Li2BeSn (F-43m)

This crystal was derived from Li2MgSi (F-43m) by replacing Si by Sn, then replacing Mg by Be.

How was it computed?
PBEsol: plane-wave DFT (GPAW), gave the structure
sX-LDA: hybrid DFT (VASP), relaxed for itself
SevenNet-0: machine-learned potential, relaxed for itself
r2SCAN: meta-GGA DFT (GPAW), relaxed for itself

Computing times, on virtual CPUs of a shared AMD EPYC server
Method | k-points | One run
PBEsol (GPAW) | 9×9×9 | 45 s on 1 CPU
r2SCAN (GPAW) | 9×9×9 | 78 s on 2 CPUs
MS0 (VASP) | 9×9×9 | not given
HSE06 (VASP) | 8×8×8 | not given
sX-LDA (VASP) | 8×8×8 | not given
SevenNet-0 | n/a | under 1 s on 1 CPU
One run is the wall time to compute the 4-atom cell from scratch, at fixed geometry with those k-points, plus any analysis of its bands, orbitals and charges, which differs between methods. HSE06 (VASP) takes its exact exchange from every second k-point along each axis. sX-LDA (VASP) takes its exact exchange from every second k-point along each axis.

sX-LDA tends to make a metal's bands too wide and its moments too large, so a GGA is often nearer to measurement. sX-LDA is the LDA with full exact exchange under Thomas-Fermi (exponential) screening. This is VASP's form of it, with one range for all crystals, so its errors needn't be those of other published forms. sX-LDA typically makes a semiconductor's gap 0.5 eV too narrow. The density of states is a broadened average over interpolated bands, and can be 20% or more from the value at the Fermi level itself.

Where are the atoms?
The crystal is cubic (F-43m). Its primitive cell in JSON:
{"lattice_angstrom": [[0.0, 3.0808, 3.0808], [3.0808, 0.0, 3.0808], [3.0808, 3.0808, 0.0]], "species": ["Li", "Li", "Be", "Sn"], "fractional": [[0.0, 0.0, 0.0], [0.75, 0.75, 0.75], [0.5, 0.5, 0.5], [0.25, 0.25, 0.25]]}

What does the calculation predict?
Property | PBEsol | sX-LDA | SevenNet-0 | r2SCAN
Band gap (eV) | 0.00 | 0.00 | n/a | 0.16
Formation energy (eV/atom) | −0.196 | n/a | −0.177 | −0.188
Volume per atom (Å³) | 14.62 | 14.26 | 14.82 | 14.91
Bulk modulus (GPa) | 53 | n/a | 66 | 52
Density of states at E_F (states/eV per atom) | 0.03 | 0.03 | n/a | n/a
Shear modulus (GPa) | 46 | n/a | 14 | 47
Debye temperature from elasticity (K) | 451 | n/a | 256 | 461
Highest phonon at Γ (cm⁻¹) | 397 | n/a | 323 | 386

It has no band gap in PBEsol. It has none in sX-LDA either.

What is known of its stability?
At 0 K, PBEsol finds no imaginary vibration at the zone centre.